Relaxed structures: Pt2NCl

In Pt2NCl, one Cl atom in 8 was replaced by S, Br or Te. All runs used one cell of 32 atoms, in which the atoms and the lattice relaxed.

S substituting for Cl in Pt2NCl (P-4m2), 1 in 8, relaxed in PBEsol (VASP):
{"group": "I-42m", "cell": {"a": 8.623, "c": 12.844}, "sites": [["Cl", "2b", 0, 0, 0.5], ["Cl", "4c", 0, 0.5, 0], ["Cl", "8i", 0.2423, 0.2423, 0.5006], ["N", "4d", 0, 0.5, 0.25], ["N", "4e", 0, 0, 0.2375], ["N", "8i", 0.2481, 0.2481, 0.2481], ["Pt", "8i", 0.1201, 0.1201, 0.6556], ["Pt", "8i", 0.1267, 0.1267, 0.1372], ["Pt", "16j", 0.124, 0.3724, 0.3506], ["S", "2a", 0, 0, 0]]}

Br substituting for Cl in Pt2NCl (P-4m2), 1 in 8, relaxed in PBEsol (VASP):
{"group": "I-42m", "cell": {"a": 8.598, "c": 13.112}, "sites": [["Br", "2a", 0, 0, 0], ["Cl", "2b", 0, 0, 0.5], ["Cl", "4c", 0, 0.5, 0], ["Cl", "8i", 0.2466, 0.2466, 0.4986], ["N", "4d", 0, 0.5, 0.25], ["N", "4e", 0, 0, 0.2485], ["N", "8i", 0.248, 0.248, 0.752], ["Pt", "8i", 0.1241, 0.1241, 0.651], ["Pt", "8i", 0.129, 0.129, 0.151], ["Pt", "16j", 0.1237, 0.3753, 0.8508]]}

Te substituting for Cl in Pt2NCl (P-4m2), 1 in 8, relaxed in PBEsol (VASP) (doubtful):
{"group": "I-42m", "cell": {"a": 8.636, "c": 13.123}, "sites": [["Cl", "2b", 0, 0, 0.5], ["Cl", "4c", 0, 0.5, 0], ["Cl", "8i", 0.2398, 0.2398, 0.4989], ["N", "4d", 0, 0.5, 0.25], ["N", "4e", 0, 0, 0.2403], ["N", "8i", 0.245, 0.245, 0.7541], ["Pt", "8i", 0.1198, 0.1198, 0.6562], ["Pt", "8i", 0.1347, 0.1347, 0.1463], ["Pt", "16j", 0.1216, 0.3738, 0.8515], ["Te", "2a", 0, 0, 0]]}
